Relaxed structures: Pd5GaP

In Pd5GaP, every Pd atom was replaced by Ni, Rh or Au. Each began in the structure of Pd5GaP, and the atoms and the lattice relaxed within its symmetry.

Pd5GaP (P4/mmm), relaxed in r2SCAN (our DFT code):
{"group": "P4/mmm", "cell": {"a": 3.899, "c": 6.795}, "sites": [["Ga", "1c", 0.5, 0.5, 0], ["P", "1b", 0, 0, 0.5], ["Pd", "1a", 0, 0, 0], ["Pd", "4i", 0, 0.5, 0.291]]}

Pd5GaP (P4/mmm), relaxed in PBEsol (our DFT code):
{"group": "P4/mmm", "cell": {"a": 3.874, "c": 6.746}, "sites": [["Ga", "1c", 0.5, 0.5, 0], ["P", "1b", 0, 0, 0.5], ["Pd", "1a", 0, 0, 0], ["Pd", "4i", 0, 0.5, 0.2913]]}

Pd5GaP (P4/mmm), relaxed in optB88-vdW (VASP):
{"group": "P4/mmm", "cell": {"a": 3.932, "c": 6.863}, "sites": [["Ga", "1c", 0.5, 0.5, 0], ["P", "1b", 0, 0, 0.5], ["Pd", "1a", 0, 0, 0], ["Pd", "4i", 0, 0.5, 0.2904]]}

Pd5GaP (P4/mmm), relaxed in SCAN+rVV10 (VASP):
{"group": "P4/mmm", "cell": {"a": 3.881, "c": 6.741}, "sites": [["Ga", "1c", 0.5, 0.5, 0], ["P", "1b", 0, 0, 0.5], ["Pd", "1a", 0, 0, 0], ["Pd", "4i", 0, 0.5, 0.2911]]}

Pd5GaP (P4/mmm), relaxed in r2SCAN+rVV10 (our DFT code):
{"group": "P4/mmm", "cell": {"a": 3.884, "c": 6.767}, "sites": [["Ga", "1c", 0.5, 0.5, 0], ["P", "1b", 0, 0, 0.5], ["Pd", "1a", 0, 0, 0], ["Pd", "4i", 0, 0.5, 0.2907]]}

Pd5GaP (P4/mmm), relaxed in HSE06 (our DFT code):
{"group": "P4/mmm", "cell": {"a": 3.889, "c": 6.8}, "sites": [["Ga", "1c", 0.5, 0.5, 0], ["P", "1b", 0, 0, 0.5], ["Pd", "1a", 0, 0, 0], ["Pd", "4i", 0, 0.5, 0.2929]]}

Pd5GaP (P4/mmm), relaxed in HSEsol (our DFT code):
{"group": "P4/mmm", "cell": {"a": 3.854, "c": 6.73}, "sites": [["Ga", "1c", 0.5, 0.5, 0], ["P", "1b", 0, 0, 0.5], ["Pd", "1a", 0, 0, 0], ["Pd", "4i", 0, 0.5, 0.2923]]}

Pd5GaP (P4/mmm), relaxed in AM05 (SIESTA):
{"group": "P4/mmm", "cell": {"a": 3.874, "c": 6.736}, "sites": [["Ga", "1c", 0.5, 0.5, 0], ["P", "1b", 0, 0, 0.5], ["Pd", "1a", 0, 0, 0], ["Pd", "4i", 0, 0.5, 0.2909]]}

Ni5GaP (P4/mmm), relaxed in PBEsol (our DFT code):
{"group": "P4/mmm", "cell": {"a": 3.568, "c": 6.142}, "sites": [["Ga", "1c", 0.5, 0.5, 0], ["Ni", "1a", 0, 0, 0], ["Ni", "4i", 0, 0.5, 0.2886], ["P", "1b", 0, 0, 0.5]]}

Ni5GaP (P4/mmm), relaxed in optB88-vdW (VASP):
{"group": "P4/mmm", "cell": {"a": 3.613, "c": 6.244}, "sites": [["Ga", "1c", 0.5, 0.5, 0], ["Ni", "1a", 0, 0, 0], ["Ni", "4i", 0, 0.5, 0.2876], ["P", "1b", 0, 0, 0.5]]}

Ni5GaP (P4/mmm), relaxed in r2SCAN+rVV10 (our DFT code):
{"group": "P4/mmm", "cell": {"a": 3.565, "c": 6.141}, "sites": [["Ga", "1c", 0.5, 0.5, 0], ["Ni", "1a", 0, 0, 0], ["Ni", "4i", 0, 0.5, 0.288], ["P", "1b", 0, 0, 0.5]]}

Ni5GaP (P4/mmm), relaxed in HSE06 (our DFT code):
{"group": "P4/mmm", "cell": {"a": 3.565, "c": 6.185}, "sites": [["Ga", "1c", 0.5, 0.5, 0], ["Ni", "1a", 0, 0, 0], ["Ni", "4i", 0, 0.5, 0.2903], ["P", "1b", 0, 0, 0.5]]}

Ni5GaP (P4/mmm), relaxed in HSEsol (our DFT code):
{"group": "P4/mmm", "cell": {"a": 3.532, "c": 6.121}, "sites": [["Ga", "1c", 0.5, 0.5, 0], ["Ni", "1a", 0, 0, 0], ["Ni", "4i", 0, 0.5, 0.2898], ["P", "1b", 0, 0, 0.5]]}

Ni5GaP (P4/mmm), relaxed in AM05 (SIESTA):
{"group": "P4/mmm", "cell": {"a": 3.577, "c": 6.129}, "sites": [["Ga", "1c", 0.5, 0.5, 0], ["Ni", "1a", 0, 0, 0], ["Ni", "4i", 0, 0.5, 0.2888], ["P", "1b", 0, 0, 0.5]]}

Rh5GaP (P4/mmm), relaxed in PBEsol (our DFT code):
{"group": "P4/mmm", "cell": {"a": 3.886, "c": 6.372}, "sites": [["Ga", "1c", 0.5, 0.5, 0], ["P", "1b", 0, 0, 0.5], ["Rh", "1a", 0, 0, 0], ["Rh", "4i", 0, 0.5, 0.289]]}

Rh5GaP (P4/mmm), relaxed in optB88-vdW (VASP):
{"group": "P4/mmm", "cell": {"a": 3.938, "c": 6.453}, "sites": [["Ga", "1c", 0.5, 0.5, 0], ["P", "1b", 0, 0, 0.5], ["Rh", "1a", 0, 0, 0], ["Rh", "4i", 0, 0.5, 0.2883]]}

Rh5GaP (P4/mmm), relaxed in r2SCAN+rVV10 (our DFT code):
{"group": "P4/mmm", "cell": {"a": 3.897, "c": 6.364}, "sites": [["Ga", "1c", 0.5, 0.5, 0], ["P", "1b", 0, 0, 0.5], ["Rh", "1a", 0, 0, 0], ["Rh", "4i", 0, 0.5, 0.2885]]}

Rh5GaP (P4/mmm), relaxed in HSE06 (our DFT code):
{"group": "P4/mmm", "cell": {"a": 3.904, "c": 6.313}, "sites": [["Ga", "1c", 0.5, 0.5, 0], ["P", "1b", 0, 0, 0.5], ["Rh", "1a", 0, 0, 0], ["Rh", "4i", 0, 0.5, 0.2887]]}

Rh5GaP (P4/mmm), relaxed in HSEsol (our DFT code):
{"group": "P4/mmm", "cell": {"a": 3.875, "c": 6.264}, "sites": [["Ga", "1c", 0.5, 0.5, 0], ["P", "1b", 0, 0, 0.5], ["Rh", "1a", 0, 0, 0], ["Rh", "4i", 0, 0.5, 0.2883]]}

Rh5GaP (P4/mmm), relaxed in AM05 (SIESTA):
{"group": "P4/mmm", "cell": {"a": 3.892, "c": 6.382}, "sites": [["Ga", "1c", 0.5, 0.5, 0], ["P", "1b", 0, 0, 0.5], ["Rh", "1a", 0, 0, 0], ["Rh", "4i", 0, 0.5, 0.2889]]}

Au5GaP (P4/mmm), unstable to distortion according to a learned potential, relaxed in PBEsol (our DFT code):
{"group": "P4/mmm", "cell": {"a": 4.223, "c": 6.805}, "sites": [["Au", "1a", 0, 0, 0], ["Au", "4i", 0, 0.5, 0.2801], ["Ga", "1c", 0.5, 0.5, 0], ["P", "1b", 0, 0, 0.5]]}

Au5GaP (P4/mmm), unstable to distortion according to a learned potential, relaxed in optB88-vdW (VASP):
{"group": "P4/mmm", "cell": {"a": 4.319, "c": 6.928}, "sites": [["Au", "1a", 0, 0, 0], ["Au", "4i", 0, 0.5, 0.2785], ["Ga", "1c", 0.5, 0.5, 0], ["P", "1b", 0, 0, 0.5]]}

Au5GaP (P4/mmm), unstable to distortion according to a learned potential, relaxed in SCAN+rVV10 (VASP):
{"group": "P4/mmm", "cell": {"a": 4.206, "c": 6.789}, "sites": [["Au", "1a", 0, 0, 0], ["Au", "4i", 0, 0.5, 0.2792], ["Ga", "1c", 0.5, 0.5, 0], ["P", "1b", 0, 0, 0.5]]}

Au5GaP (P4/mmm), unstable to distortion according to a learned potential, relaxed in r2SCAN+rVV10 (our DFT code):
{"group": "P4/mmm", "cell": {"a": 4.219, "c": 6.892}, "sites": [["Au", "1a", 0, 0, 0], ["Au", "4i", 0, 0.5, 0.2783], ["Ga", "1c", 0.5, 0.5, 0], ["P", "1b", 0, 0, 0.5]]}

Au5GaP (P4/mmm), unstable to distortion according to a learned potential, relaxed in HSE06 (our DFT code):
{"group": "P4/mmm", "cell": {"a": 4.296, "c": 6.768}, "sites": [["Au", "1a", 0, 0, 0], ["Au", "4i", 0, 0.5, 0.2807], ["Ga", "1c", 0.5, 0.5, 0], ["P", "1b", 0, 0, 0.5]]}

Au5GaP (P4/mmm), unstable to distortion according to a learned potential, relaxed in HSEsol (our DFT code):
{"group": "P4/mmm", "cell": {"a": 4.245, "c": 6.697}, "sites": [["Au", "1a", 0, 0, 0], ["Au", "4i", 0, 0.5, 0.2807], ["Ga", "1c", 0.5, 0.5, 0], ["P", "1b", 0, 0, 0.5]]}

Au5GaP (P4/mmm), unstable to distortion according to a learned potential, relaxed in AM05 (SIESTA):
{"group": "P4/mmm", "cell": {"a": 4.239, "c": 6.829}, "sites": [["Au", "1a", 0, 0, 0], ["Au", "4i", 0, 0.5, 0.2795], ["Ga", "1c", 0.5, 0.5, 0], ["P", "1b", 0, 0, 0.5]]}

Ni5GaP (P4/mmm), held on the lattice of Pd5GaP, relaxed in r2SCAN (our DFT code):
{"group": "P4/mmm", "cell": {"a": 3.899, "c": 6.795}, "sites": [["Ga", "1c", 0.5, 0.5, 0], ["Ni", "1a", 0, 0, 0], ["Ni", "4i", 0, 0.5, 0.2955], ["P", "1b", 0, 0, 0.5]]}

Ni5GaP (P4/mmm), held on the lattice of Pd5GaP, relaxed in PBEsol (our DFT code):
{"group": "P4/mmm", "cell": {"a": 3.874, "c": 6.747}, "sites": [["Ga", "1c", 0.5, 0.5, 0], ["Ni", "1a", 0, 0, 0], ["Ni", "4i", 0, 0.5, 0.297], ["P", "1b", 0, 0, 0.5]]}

Ni5GaP (P4/mmm), held on the lattice of Pd5GaP, relaxed in optB88-vdW (VASP):
{"group": "P4/mmm", "cell": {"a": 3.932, "c": 6.863}, "sites": [["Ga", "1c", 0.5, 0.5, 0], ["Ni", "1a", 0, 0, 0], ["Ni", "4i", 0, 0.5, 0.2951], ["P", "1b", 0, 0, 0.5]]}

Ni5GaP (P4/mmm), held on the lattice of Pd5GaP, relaxed in r2SCAN+rVV10 (our DFT code):
{"group": "P4/mmm", "cell": {"a": 3.884, "c": 6.767}, "sites": [["Ga", "1c", 0.5, 0.5, 0], ["Ni", "1a", 0, 0, 0], ["Ni", "4i", 0, 0.5, 0.2945], ["P", "1b", 0, 0, 0.5]]}

Ni5GaP (P4/mmm), held on the lattice of Pd5GaP, relaxed in HSE06 (our DFT code):
{"group": "P4/mmm", "cell": {"a": 3.889, "c": 6.799}, "sites": [["Ga", "1c", 0.5, 0.5, 0], ["Ni", "1a", 0, 0, 0], ["Ni", "4i", 0, 0.5, 0.2996], ["P", "1b", 0, 0, 0.5]]}

Ni5GaP (P4/mmm), held on the lattice of Pd5GaP, relaxed in HSEsol (our DFT code):
{"group": "P4/mmm", "cell": {"a": 3.854, "c": 6.731}, "sites": [["Ga", "1c", 0.5, 0.5, 0], ["Ni", "1a", 0, 0, 0], ["Ni", "4i", 0, 0.5, 0.2989], ["P", "1b", 0, 0, 0.5]]}

Ni5GaP (P4/mmm), held on the lattice of Pd5GaP, relaxed in AM05 (SIESTA):
{"group": "P4/mmm", "cell": {"a": 3.874, "c": 6.736}, "sites": [["Ga", "1c", 0.5, 0.5, 0], ["Ni", "1a", 0, 0, 0], ["Ni", "4i", 0, 0.5, 0.2964], ["P", "1b", 0, 0, 0.5]]}
